Relaxed structures: Ga3P2Sb

In Ga3P2Sb, every Ga atom was replaced by B or Al. Each began in the structure of Ga3P2Sb, and the atoms and the lattice relaxed within its symmetry.

Ga3P2Sb (I-4m2), relaxed in PBEsol (VASP):
{"group": "I-4m2", "cell": {"a": 4.005, "c": 16.967}, "sites": [["Ga", "2a", 0, 0, 0], ["Ga", "4e", 0, 0, 0.3458], ["P", "4f", 0, 0.5, 0.5772], ["Sb", "2c", 0, 0.5, 0.25]]}

B3P2Sb (I-4m2), relaxed in PBEsol (VASP):
{"group": "I-4m2", "cell": {"a": 3.354, "c": 14.378}, "sites": [["B", "2a", 0, 0, 0], ["B", "4e", 0, 0, 0.3493], ["P", "4f", 0, 0.5, 0.577], ["Sb", "2c", 0, 0.5, 0.25]]}

B3P2Sb (I-4m2), relaxed in PBE (SIESTA):
{"group": "I-4m2", "cell": {"a": 3.4, "c": 14.561}, "sites": [["B", "2a", 0, 0, 0], ["B", "4e", 0, 0, 0.3487], ["P", "4f", 0, 0.5, 0.5771], ["Sb", "2c", 0, 0.5, 0.25]]}

Al3P2Sb (I-4m2), relaxed in PBE (SIESTA):
{"group": "I-4m2", "cell": {"a": 4.08, "c": 17.272}, "sites": [["Al", "2a", 0, 0, 0], ["Al", "4e", 0, 0, 0.3464], ["P", "4f", 0, 0.5, 0.5766], ["Sb", "2c", 0, 0.5, 0.25]]}

Al3P2Sb (I-4m2), held on the lattice of Ga3P2Sb, relaxed in PBEsol (VASP):
{"group": "I-4m2", "cell": {"a": 4.006, "c": 16.967}, "sites": [["Al", "2a", 0, 0, 0], ["Al", "4e", 0, 0, 0.3468], ["P", "4f", 0, 0.5, 0.5764], ["Sb", "2c", 0, 0.5, 0.25]]}

Al3P2Sb (I-4m2), held on the lattice of Ga3P2Sb, relaxed in PBE (SIESTA):
{"group": "I-4m2", "cell": {"a": 4.085, "c": 17.326}, "sites": [["Al", "2a", 0, 0, 0], ["Al", "4e", 0, 0, 0.3463], ["P", "4f", 0, 0.5, 0.5766], ["Sb", "2c", 0, 0.5, 0.25]]}
